Relaxed structures: Li3VOF5

In Li3VOF5, one V atom in 4 was replaced by Sc, Cr or Fe. All runs used one cell of 40 atoms, in which the atoms and the lattice relaxed.

Li3VOF5 (P1), spin-polarized, relaxed in r2SCAN:
40
Lattice="-0.4357 6.4435 -4.5462 6.3364 1.7711 -4.5555 -6.6472 -2.5314 -4.7245" pbc="T T T"
Li -0.345 3.856 -11.373
F -1.516 2.343 -10.386
F 1.268 4.204 -10.394
F -3.671 4.296 -10.434
F -1.265 5.188 -10.321
Li -2.835 1.089 -9.34
Li 0.271 5.577 -9.251
Li -0.33 -0.713 -9.243
Li 2.775 3.774 -9.154
Li -2.164 3.867 -9.194
F -3.156 2.479 -8.081
F 1.783 2.386 -8.041
O -0.563 3.713 -7.991
O -5.501 3.805 -8.031
F 4.889 6.874 -7.952
F -1.328 0.507 -7.915
F -3.161 5.087 -7.866
F 1.777 4.994 -7.826
V -2.402 -0.843 -7.083
V 0.703 3.644 -6.993
V -4.236 3.737 -7.033
Li -1.743 1.993 -6.777
Li 3.196 1.9 -6.737
Li 1.363 6.48 -6.688
F -5.768 -1.163 -5.815
F 2.025 0.387 -5.75
F -2.914 0.48 -5.79
F 4.809 2.248 -5.758
F -0.13 2.34 -5.798
F 2.276 3.232 -5.686
F -2.663 3.325 -5.725
F 0.192 4.967 -5.701
Li -4.233 -0.774 -4.744
Li -1.127 3.713 -4.655
Li 1.378 1.911 -4.559
F 0.385 0.523 -3.445
O -1.96 1.849 -3.396
O 2.979 1.757 -3.356
F 0.38 3.131 -3.231
V -0.694 1.781 -2.398

Li3VOF5 (P1), spin-polarized, relaxed in HSE06:
40
Lattice="-0.2255 6.7449 -4.6938 6.5066 2.084 -4.6867 -6.726 -2.6802 -4.606" pbc="T T T"
Li 0.017 4.374 -11.65
F -3.409 4.603 -10.564
F 1.583 4.629 -10.582
F -1.01 5.484 -10.431
F -1.427 2.491 -10.348
Li -2.724 1.294 -9.378
Li 0.526 6.007 -9.422
Li -1.952 4.103 -9.341
F 1.969 2.743 -8.166
F 5.22 7.456 -8.21
F -3.022 2.717 -8.148
O -5.4 3.922 -8.015
O -0.409 3.947 -8.034
F -3.102 5.31 -7.872
F 1.889 5.336 -7.89
F -1.361 0.624 -7.846
V -4.121 3.912 -7.055
V 0.87 3.938 -7.074
V -2.38 -0.775 -7.03
Li -1.499 2.316 -6.982
Li 3.493 2.341 -7
Li 1.752 7.028 -7.025
F 0.067 2.571 -5.914
F 5.058 2.597 -5.932
F -2.526 3.426 -5.763
F 2.465 3.451 -5.781
F -5.776 -1.287 -5.719
F -2.943 0.433 -5.68
F 2.048 0.459 -5.699
F 0.308 5.146 -5.724
Li -0.989 3.948 -4.753
Li -4.24 -0.764 -4.709
Li -3.467 2.045 -4.673
Li 1.524 2.07 -4.691
F 0.454 0.685 -3.498
O -1.925 1.889 -3.365
O 3.067 1.915 -3.384
F 0.373 3.278 -3.222
V -0.645 1.88 -2.405
Li 0.008 0.012 -0.023

Sc substituting for V in Li3VOF5 (P1), 1 in 4, spin-polarized, relaxed in r2SCAN:
40
Lattice="-0.4086 6.5444 -4.6447 6.4305 1.8705 -4.5986 -6.7655 -2.5519 -4.748" pbc="T T T"
Li -0.16 4.334 -11.792
F -3.697 4.461 -10.619
F -1.606 2.381 -10.497
F -1.301 5.325 -10.494
F 1.251 4.368 -10.403
Li 0.258 5.828 -9.523
Li -0.286 -0.651 -9.279
Li 2.796 3.838 -9.275
Li -2.158 4.028 -9.321
F -2.989 2.553 -8.213
O -5.655 3.862 -8.19
F 1.782 2.513 -8.1
O -0.508 3.849 -8.092
F -3.183 5.274 -8.05
F 4.864 7.033 -8.067
F -1.396 0.486 -7.974
F 1.82 5.099 -7.801
V -2.478 -0.795 -7.126
Sc -4.181 3.785 -7.07
V 0.723 3.751 -7.081
Li 1.437 6.702 -6.853
Li -1.731 2.01 -6.841
Li 3.244 1.997 -6.809
F -0.058 2.408 -5.952
F -5.905 -1.162 -5.896
F -2.869 0.56 -5.906
F 4.906 2.362 -5.847
F 0.132 4.982 -5.789
F 2.083 0.565 -5.686
F -2.586 3.263 -5.677
F 2.319 3.347 -5.739
Li -1.116 3.776 -4.705
Li 3.873 3.788 -4.743
Li 1.435 2.001 -4.641
Li -4.579 -1.11 -4.494
F 0.381 0.587 -3.482
O -1.983 1.806 -3.405
O 2.999 1.857 -3.328
F 0.287 3.18 -3.286
V -0.718 1.809 -2.421

Sc substituting for V in Li3VOF5 (P1), 1 in 4, spin-polarized, relaxed in PBEsol:
40
Lattice="-0.2592 6.728 -4.7163 6.5319 2.0667 -4.6827 -6.7957 -2.6706 -4.6674" pbc="T T T"
Li 0.063 4.578 -11.898
F -3.501 4.668 -10.632
F -1.116 5.507 -10.557
F -1.491 2.49 -10.5
F 1.462 4.577 -10.532
Li -2.774 1.331 -9.469
Li 0.443 5.996 -9.549
Li -6.995 4.069 -9.352
Li 2.945 4.054 -9.39
Li -2.027 4.166 -9.363
F -2.854 2.703 -8.213
F 1.903 2.738 -8.203
O -5.54 3.948 -8.189
O -0.365 4.106 -8.166
F 5.088 7.375 -8.209
F -1.397 0.518 -7.998
F -3.116 5.412 -8.008
F 1.942 5.312 -7.789
V -2.427 -0.773 -7.093
Li 3.493 2.348 -7.057
V 0.844 3.936 -7.132
Sc -4.088 3.896 -7.044
Li 1.72 7.06 -7.049
Li -1.66 2.046 -6.824
F 0.062 2.536 -6.085
F -2.778 0.602 -5.888
F 5.083 2.59 -5.95
F -5.89 -1.235 -5.843
F 2.457 3.444 -5.81
F 0.224 5.06 -5.774
F -2.502 3.304 -5.655
F 2.035 0.516 -5.588
Li -1.029 3.915 -4.753
Li 1.539 2.083 -4.743
Li -4.613 -1.187 -4.4
F 0.399 0.654 -3.486
O -1.966 1.821 -3.377
O 3.04 1.953 -3.342
F 0.293 3.241 -3.322
V -0.665 1.867 -2.428

Cr substituting for V in Li3VOF5 (P1), 1 in 4, spin-polarized, relaxed in r2SCAN:
40
Lattice="-0.4285 6.4484 -4.5664 6.3386 1.8107 -4.5312 -6.6889 -2.5348 -4.7344" pbc="T T T"
Li -0.259 4.087 -11.568
F -3.706 4.331 -10.455
F 1.257 4.252 -10.421
F -1.284 5.206 -10.358
F -1.638 2.313 -10.322
Li -0.363 -0.687 -9.249
Li 2.76 3.775 -9.155
Li -2.179 3.876 -9.241
Li 0.212 5.55 -9.23
F 1.752 2.414 -8.046
F -3.205 2.494 -8.025
O -5.498 3.845 -8.02
O -0.579 3.768 -7.99
F 4.88 6.928 -7.972
F -1.363 0.529 -7.929
F -3.22 5.081 -7.91
F 1.765 5.018 -7.828
V -2.445 -0.805 -7.072
Cr -4.198 3.737 -6.987
V 0.687 3.672 -6.992
Li -1.749 1.987 -6.755
Li 3.226 1.983 -6.798
Li 1.406 6.572 -6.773
F -5.828 -1.169 -5.834
F -2.88 0.538 -5.797
F -0.134 2.349 -5.81
F 4.808 2.254 -5.76
F 2.056 0.383 -5.712
F 2.269 3.242 -5.686
F -2.659 3.346 -5.723
F 0.192 4.966 -5.674
Li -1.132 3.708 -4.653
Li -4.367 -0.956 -4.619
Li 1.369 1.938 -4.553
Li 3.799 3.623 -4.599
F 0.38 0.556 -3.462
O -1.978 1.84 -3.392
O 2.964 1.8 -3.324
F 0.343 3.158 -3.222
V -0.716 1.793 -2.384

Cr substituting for V in Li3VOF5 (P1), 1 in 4, spin-polarized, relaxed in PBEsol:
40
Lattice="-0.3242 6.591 -4.626 6.4216 1.9743 -4.5684 -6.7549 -2.6271 -4.6884" pbc="T T T"
Li -0.108 4.311 -11.671
F 1.389 4.435 -10.485
F -3.607 4.536 -10.482
F -1.181 5.343 -10.407
F -1.616 2.383 -10.306
Li -0.332 -0.636 -9.266
Li -2.103 4.009 -9.272
Li 0.316 5.731 -9.29
Li 2.853 3.972 -9.203
F 1.824 2.589 -8.11
F 5.031 7.205 -8.057
F -3.133 2.587 -8.033
O -5.457 3.89 -8.035
O -0.489 3.951 -8.045
F -1.359 0.548 -7.929
F -3.201 5.171 -7.885
F 1.848 5.185 -7.802
V -2.433 -0.762 -7.05
Cr -4.158 3.796 -6.978
V 0.758 3.818 -7.026
Li 3.374 2.217 -6.929
Li 1.625 6.883 -6.939
Li -1.723 2.028 -6.742
F -0.06 2.452 -5.901
F -5.876 -1.256 -5.803
F -2.795 0.605 -5.803
F 4.924 2.433 -5.827
F 2.016 0.392 -5.651
F 2.349 3.332 -5.727
F -2.619 3.394 -5.706
F 0.232 5.015 -5.657
Li -1.075 3.815 -4.698
Li 3.883 3.789 -4.656
Li 1.427 2.016 -4.618
Li -4.474 -1.076 -4.512
F 0.412 0.637 -3.485
O -1.972 1.846 -3.383
O 3.015 1.909 -3.324
F 0.339 3.214 -3.225
V -0.692 1.835 -2.388

Cr substituting for V in Li3VOF5 (P1), 1 in 4, spin-polarized, relaxed in HSE06:
40
Lattice="-0.2437 6.7086 -4.6967 6.4944 2.0846 -4.6479 -6.7612 -2.6599 -4.6243" pbc="T T T"
Li 0.011 4.456 -11.75
F 1.529 4.61 -10.602
F -3.484 4.701 -10.52
F -1.053 5.487 -10.474
F 1.803 7.144 -10.355
F -1.543 2.483 -10.328
Li -2.784 1.277 -9.373
Li 0.426 5.898 -9.357
Li -1.984 4.121 -9.342
Li 2.969 4.108 -9.289
F 1.926 2.722 -8.192
F 5.168 7.408 -8.194
F -3.065 2.684 -8.051
O -0.385 4.093 -8.103
F -1.342 0.599 -7.951
O -5.378 3.975 -8.036
F -3.159 5.269 -7.872
F 1.931 5.325 -7.849
V 0.839 3.939 -7.092
V -2.397 -0.718 -7.045
Li 3.468 2.347 -7.01
Cr -4.096 3.874 -6.989
Li 1.752 7.046 -7.04
Li -1.661 2.074 -6.75
F 0.008 2.561 -5.979
F 5.02 2.565 -5.94
F -2.731 0.671 -5.811
F 2.431 3.417 -5.779
F -5.862 -1.283 -5.742
F -2.566 3.466 -5.721
F 0.297 5.11 -5.698
Li -1.006 3.921 -4.755
Li 1.494 2.08 -4.674
Li -4.47 -1.071 -4.474
F 0.451 0.693 -3.509
O -1.939 1.879 -3.385
O 3.06 1.964 -3.352
F 0.346 3.272 -3.24
V -0.669 1.872 -2.412
Li -0.02 0.009 -0.032

Fe substituting for V in Li3VOF5 (P1), 1 in 4, spin-polarized, relaxed in r2SCAN:
40
Lattice="-0.4335 6.4438 -4.543 6.329 1.7753 -4.5486 -6.6452 -2.5364 -4.7255" pbc="T T T"
Li -0.263 3.985 -11.484
F -1.566 2.308 -10.35
F 1.278 4.19 -10.378
F -3.671 4.325 -10.422
F -1.251 5.179 -10.331
Li 0.269 5.609 -9.257
Li -2.158 3.851 -9.212
Li 2.766 3.706 -9.142
F -3.141 2.453 -8.09
F 1.775 2.389 -8.031
O -0.571 3.715 -7.979
O -5.445 3.793 -7.965
F 4.886 6.891 -7.96
F -1.298 0.489 -7.939
F -3.193 5.07 -7.864
F 1.765 5.004 -7.822
V -2.393 -0.823 -7.074
Fe -4.158 3.68 -6.962
V 0.696 3.658 -6.983
Li -1.716 1.98 -6.811
Li 3.13 1.832 -6.681
Li 1.388 6.536 -6.728
F -5.787 -1.191 -5.796
F -2.836 0.537 -5.814
F 4.775 2.242 -5.79
F -0.151 2.358 -5.783
F -2.686 3.363 -5.758
F 2.001 0.402 -5.73
F 2.255 3.231 -5.677
F 0.182 4.969 -5.682
Li -4.311 -0.939 -4.605
Li 6.27 1.797 -4.567
Li 3.798 3.628 -4.638
Li -1.127 3.68 -4.622
Li 1.363 1.92 -4.545
F 0.378 0.546 -3.442
O -1.943 1.919 -3.429
O 2.98 1.77 -3.341
F 0.391 3.149 -3.2
V -0.71 1.801 -2.394

Fe substituting for V in Li3VOF5 (P1), 1 in 4, spin-polarized, relaxed in PBEsol:
40
Lattice="-0.361 6.5567 -4.6037 6.4157 1.9019 -4.5832 -6.7343 -2.6113 -4.7172" pbc="T T T"
Li -0.092 4.255 -11.673
F -3.627 4.464 -10.535
F -1.579 2.34 -10.418
F 1.335 4.366 -10.39
F -1.215 5.296 -10.418
Li 0.36 5.812 -9.443
Li -0.302 -0.667 -9.257
Li 2.831 3.865 -9.246
Li -2.128 3.991 -9.239
F -3.032 2.532 -8.158
F 1.818 2.51 -8.058
O -5.54 3.826 -8.093
O -0.484 3.832 -8.05
F 4.958 7.1 -8.037
F -1.333 0.484 -7.938
F -3.154 5.18 -7.942
F 1.842 5.102 -7.78
V -2.423 -0.805 -7.089
Fe -4.165 3.739 -7.037
V 0.755 3.75 -7.033
Li -1.733 2.029 -6.819
Li 1.481 6.678 -6.769
Li 3.202 1.878 -6.683
F -2.819 0.549 -5.862
F -0.071 2.436 -5.884
F 4.894 2.392 -5.861
F -5.865 -1.241 -5.819
F 2.062 0.509 -5.702
F -2.624 3.332 -5.726
F 2.318 3.321 -5.699
F 0.202 5.011 -5.741
Li -1.136 3.783 -4.695
Li 3.858 3.794 -4.7
Li 1.428 1.987 -4.592
Li -4.468 -1.1 -4.474
F 0.401 0.605 -3.461
O -1.929 1.893 -3.441
O 3.034 1.897 -3.348
F 0.355 3.188 -3.213
V -0.7 1.825 -2.41
